Relaxed structures: V5Co

In V5Co, every V atom was replaced by Cr, Mo or Hf. Each began in the structure of V5Co, and the atoms and the lattice relaxed within its symmetry.

V5Co (Cmmm), relaxed in PBEsol (VASP):
{"group": "Cmmm", "cell": {"a": 2.928, "b": 12.237, "c": 4.124}, "sites": [["Co", "2c", 0, 0.5, 0.5], ["V", "2a", 0, 0, 0], ["V", "4i", 0, 0.3344, 0], ["V", "4j", 0, 0.1634, 0.5]]}

Cr5Co (Cmmm), spin-polarized, not the ground state, relaxed in PBEsol (VASP):
{"group": "Cmmm", "cell": {"a": 2.831, "b": 11.839, "c": 3.956}, "sites": [["Co", "2c", 0, 0.5, 0.5], ["Cr", "2a", 0, 0, 0], ["Cr", "4i", 0, 0.3367, 0], ["Cr", "4j", 0, 0.1698, 0.5]]}

Cr5Co (Cmmm), held on the lattice of V5Co, spin-polarized, relaxed in PBEsol (VASP):
{"group": "Cmmm", "cell": {"a": 2.928, "b": 12.237, "c": 4.124}, "sites": [["Co", "2c", 0, 0.5, 0.5], ["Cr", "2a", 0, 0, 0], ["Cr", "4i", 0, 0.3355, 0], ["Cr", "4j", 0, 0.17, 0.5]]}
